Trigonal VHf2Pt2S10 from first principles

VHf2Pt2S10 was derived from VSn2Pt2Se10 (P-3m1; itself made from PtSe2 by substitution) by replacing Se by S, then replacing Sn by Hf.

How was it computed?
Structure relaxed by r2SCAN+D3(BJ) in the program VASP. Also run on that structure: the hybrid HSE06+D3(BJ) (VASP). Relaxed separately: rev-vdW-DF2 (VASP).

Computing times, on virtual CPUs of a shared Intel Xeon server
Method | k-points | One run
r2SCAN+D3(BJ) (VASP) | 10×10×1 | not given
r2SCAN+D3(BJ) (GPAW) | 10×10×1 | 27 min on 8 CPUs
rev-vdW-DF2 (VASP) | 10×10×1 | not given
r2SCAN+rVV10 (VASP) | 10×10×1 | not given
PBE0 (VASP) | 6×6×1 | not given
HSE06+D3(BJ) (VASP) | 6×6×1 | not given
PBEsol+DMFT (w2dynamics) | 12×12×1 | not given
One run is the wall time to compute the 15-atom cell from scratch, at fixed geometry with those k-points, plus any analysis of its bands, orbitals and charges, which differs between methods. DMFT's k-points and times are for primitive cells, which can have fewer atoms, and one run covers its bands and all the iterations of its loop.

The formation energy's elemental references include the S8 molecule. The spins were started parallel, and another order may lie lower.

Where are the atoms?
data_VHf2Pt2S10
_symmetry_space_group_name_H-M 'P-3m1'
_symmetry_Int_Tables_number 164
_cell_length_a 3.533
_cell_length_b 3.533
_cell_length_c 27.602
_cell_angle_alpha 90
_cell_angle_beta 90
_cell_angle_gamma 120
loop_
_atom_site_label
_atom_site_fract_x
_atom_site_fract_y
_atom_site_fract_z
V1 0 0 0.5
S1 0.3333 0.6667 0.1369
S2 0.6667 0.3333 0.2411
S3 0.6667 0.3333 0.0475
S4 0.6667 0.3333 0.4527
S5 0.3333 0.6667 0.3478
Hf1 0 0 0.2946
Pt1 0 0 0.092

What does the calculation predict?
Property | r2SCAN+D3(BJ) | HSE06+D3(BJ) | rev-vdW-DF2
Formation energy (eV/atom) | −1.145 | n/a | −1.052
Spin moment per atom (μB) | 0.07 | 0.00 | 0.07
Volume per atom (Å³) | 19.89 | n/a | 19.73

It has no band gap in r2SCAN+D3(BJ). Dynamical mean-field theory (PBEsol+DMFT in w2dynamics; U = 4.9 eV and J = 0.64 eV on V d; a static U of 3 eV on S p) describes the paramagnet at 600 K. Such results depend on U and J, and some true Mott insulators stay metals. The paramagnet is a metal whose quasiparticles are damped, so its mass enhancement is rough. It has a mass enhancement of 2.0 and unscreened d moments of up to 1.1 μB.

What is known of its stability?
At 0 K, the machine-learned potential MACE-MPA-0+D3(BJ) finds it unstable, with imaginary vibration at the zone centre (down to 95i cm⁻¹).